Computed properties of In4Ga3AlN8 (P3m1)

The starting structure is that of InN (P6_3mc), with 3/8 of the In replaced by Ga and 1/8 of the In replaced by Al in one ordered arrangement.

Structure relaxed by r2SCAN in the program VASP. Relaxed separately: PBEsol (VASP) and the machine-learned potential MACE-MPA-0.

Computing times, on virtual CPUs of a shared Intel Xeon server
Method | k-points | One run
r2SCAN (VASP) | 8×8×1 | 5.7 min on 1 CPU
PBEsol (VASP) | 8×8×1 | 5 min on 1 CPU
MACE-MPA-0 | n/a | under 1 s on 1 CPU
One run is the wall time to compute the 16-atom cell from scratch, at fixed geometry with those k-points, plus any analysis of its bands, orbitals and charges, which differs between methods.

The crystal is trigonal (P3m1). Its primitive cell in POSCAR format:
In4Ga3AlN8
1.0
0 -2.904 1.6766
0 2.904 1.6766
-21.9653 0 0
N Al Ga In
8 1 3 4
Direct
0.6667 0.3333 0.2322
0.3333 0.6667 0.1165
0.6667 0.3333 0.4581
0.3333 0.6667 0.3419
0.6667 0.3333 0.7079
0.3333 0.6667 0.5728
0.6667 0.3333 0.9793
0.3333 0.6667 0.8436
0.3333 0.6667 0.2563
0.6667 0.3333 0.1434
0.6667 0.3333 0.3693
0.3333 0.6667 0.4849
0.3333 0.6667 0.0171
0.6667 0.3333 0.6099
0.6667 0.3333 0.8813
0.3333 0.6667 0.7456

At 0 K, MACE-MPA-0 finds no imaginary vibration in a supercell of 64 atoms.

Property | Method and value
Band gap (eV) | r2SCAN gives 0.30, PBEsol gives 0.00
Formation energy (eV/atom) | r2SCAN gives −0.432, PBEsol gives −0.351, MACE-MPA-0 gives −0.281
Volume per atom (Å³) | r2SCAN gives 13.37, PBEsol gives 13.28, MACE-MPA-0 gives 13.76
Bulk modulus (GPa) | MACE-MPA-0 gives 126

In r2SCAN the valence edge is mainly N p; the conduction edge is mainly N s and In s. The tight-binding model GFN1-xTB disagrees on the volume per atom, giving 14.96 Å³. mBJ in the program VASP has no result, as it failed a test of convergence.